CaZn4S4Se (R3m)

CaZn4S4Se was derived from MgZn4S4Se (R3m; itself made from ZnS by substitution) by replacing Mg by Ca.

Structure relaxed by r2SCAN in our DFT code. Also run on that structure: the hybrid HSE06 (VASP). Relaxed separately: PBEsol (our DFT code) and the machine-learned potential PET-OMAD-S+D3(BJ).

Computing times, on virtual CPUs of a shared Intel Xeon server
Method | k-points | One run
r2SCAN (our DFT code) | 8×8×8 | 4.5 min on 2 CPUs
PBEsol (our DFT code) | 8×8×8 | 2.1 min on 2 CPUs
SCAN+rVV10 (VASP) | 8×8×8 | not given
r2SCAN+D4 (our DFT code) | 8×8×8 | 5.2 min on 4 CPUs
HSE06 (VASP) | 4×4×4 | not given
DD-RSH-CAM (our DFT code) | 4×4×4 | 4.4 min on 2 CPUs
PET-OMAD-S+D3(BJ) | n/a | under 1 s on 1 CPU
One run is the wall time to compute the 10-atom cell from scratch, at fixed geometry with those k-points, plus any analysis of its bands, orbitals and charges, which differs between methods. One run of DD-RSH-CAM (our DFT code) leaves out the run for its permittivity.

The formation energy's elemental references include the S8 molecule.

The crystal is trigonal (R3m). Its primitive cell in extended XYZ format, in Å:
10
Lattice="-1.968 3.4087 0 1.968 3.4087 0 0 -2.2724 -16.5071" pbc="T T T"
Ca 0 2.272 -6.6
S 0 0 -15.753
S 0 2.272 -9.354
S 0 4.545 -5.343
S 0 0 -2.299
Zn 0 0 -13.422
Zn 0 4.545 -10.107
Zn 0 4.545 -3.015
Zn 0 4.545 -16.474
Se 0 4.545 -12.549

Ca has 4 S at 2.60 to 2.75 Å.

Band gap (eV): r2SCAN gives 1.99, HSE06 gives 2.57, PBEsol gives 1.42
Formation energy (eV/atom): r2SCAN gives −1.135, PBEsol gives −0.953, PET-OMAD-S+D3(BJ) gives −0.987
Volume per atom (Å³): r2SCAN gives 22.15, PBEsol gives 21.68, PET-OMAD-S+D3(BJ) gives 21.01
Harmonic-mean electron mass (m_e): r2SCAN gives 0.204, PBEsol gives 0.172
Harmonic-mean hole mass (m_e): r2SCAN gives 0.48, PBEsol gives 0.41
Mean electronic permittivity: r2SCAN gives 5.23, PBEsol gives 5.91

In r2SCAN the gap is direct; the valence edge is mainly Se p; the conduction edge is mainly Zn s and S s.

At 0 K, r2SCAN finds a vibration that is very soft or unstable.